Relaxed structures: NbTe2

In NbTe2, a fraction x of the Te atoms was replaced by S. Every composition used one cell of 12 atoms with 8 of these sites, and the atoms and the lattice relaxed.

NbTe2 (P-3m1), relaxed in vdW-DF3-opt1 (Quantum ESPRESSO):
{"group": "P-3m1", "cell": {"a": 3.671, "c": 6.766}, "sites": [["Nb", "1a", 0, 0, 0], ["Te", "2d", "1/3", "2/3", 0.2705]]}

Nb4Te5S3 (Cm), relaxed in r2SCAN+D3(BJ) (our DFT code):
{"group": "Cm", "cell": {"a": 12.247, "b": 7.102, "c": 6.769, "beta": 93.05}, "sites": [["Nb", "2a", 0.0009, 0, 0.9981], ["Nb", "2a", 0.0057, 0.5, 0.9942], ["Nb", "4b", 0.2457, 0.2604, 0.9905], ["S", "2a", 0.1597, 0.5, 0.7746], ["S", "2a", 0.1623, 0, 0.7914], ["S", "2a", 0.3398, 0.5, 0.2033], ["Te", "2a", 0.3388, 0, 0.2629], ["Te", "4b", 0.092, 0.2492, 0.2811], ["Te", "4b", 0.4088, 0.2521, 0.716]]}

Nb4Te5S3 (Cm), relaxed in rVV10 (our DFT code):
{"group": "Cm", "cell": {"a": 12.406, "b": 7.194, "c": 6.812, "beta": 92.95}, "sites": [["Nb", "2a", 0.4937, 0, 0.0062], ["Nb", "2a", 0.4984, 0.5, 0.0012], ["Nb", "4b", 0.255, 0.2379, 0.0099], ["S", "2a", 0.1602, 0, 0.7954], ["S", "2a", 0.3373, 0.5, 0.21], ["S", "2a", 0.3405, 0, 0.2294], ["Te", "2a", 0.1617, 0.5, 0.7354], ["Te", "4b", 0.0911, 0.2474, 0.287], ["Te", "4b", 0.408, 0.2507, 0.7143]]}

NbTeS (P2/m), relaxed in r2SCAN+D3(BJ) (our DFT code):
{"group": "P2/m", "cell": {"a": 6.037, "b": 3.493, "c": 6.639, "beta": 96.51}, "sites": [["Nb", "1a", 0, 0, 0], ["Nb", "1e", 0.5, 0.5, 0], ["S", "2n", 0.1925, 0.5, 0.217], ["Te", "2m", 0.2967, 0, 0.705]]}

NbTeS (P2/m), relaxed in rVV10 (our DFT code):
{"group": "P2/m", "cell": {"a": 6.106, "b": 3.534, "c": 6.697, "beta": 96.44}, "sites": [["Nb", "1a", 0, 0, 0], ["Nb", "1e", 0.5, 0.5, 0], ["S", "2n", 0.1925, 0.5, 0.2185], ["Te", "2m", 0.2964, 0, 0.7012]]}

NbTeS (P2/m), relaxed in vdW-DF3-opt1 (Quantum ESPRESSO):
{"group": "P2/m", "cell": {"a": 5.978, "b": 3.464, "c": 6.565, "beta": 95.91}, "sites": [["Nb", "1a", 0, 0, 0], ["Nb", "1e", 0.5, 0.5, 0], ["S", "2n", 0.1906, 0.5, 0.2232], ["Te", "2m", 0.2988, 0, 0.6978]]}

NbTeS (P2/m), relaxed in HSE06+D3(BJ) (our DFT code):
{"group": "P2/m", "cell": {"a": 5.859, "b": 3.409, "c": 6.331, "beta": 95.46}, "sites": [["Nb", "1a", 0, 0, 0], ["Nb", "1e", 0.5, 0.5, 0], ["S", "2n", 0.1878, 0.5, 0.2315], ["Te", "2m", 0.301, 0, 0.6908]]}

NbTeS (P2/m), relaxed in rev-vdW-DF2 (CP2K):
{"group": "P2/m", "cell": {"a": 6.03, "b": 3.49, "c": 6.687, "beta": 96.71}, "sites": [["Nb", "1a", 0, 0, 0], ["Nb", "1e", 0.5, 0.5, 0], ["S", "2n", 0.1942, 0.5, 0.2199], ["Te", "2m", 0.2943, 0, 0.6999]]}

Nb4TeS7 (P3m1), relaxed in rVV10 (our DFT code):
{"group": "P3m1", "cell": {"a": 6.885, "c": 6.176}, "sites": [["Nb", "1b", "1/3", "2/3", 0.996], ["Nb", "3d", 0.3431, 0.1715, 0.9921], ["S", "1c", "2/3", "1/3", 0.7354], ["S", "3d", 0.0022, 0.5011, 0.2446], ["S", "3d", 0.1664, 0.3329, 0.7494], ["Te", "1a", 0, 0, 0.3102]]}
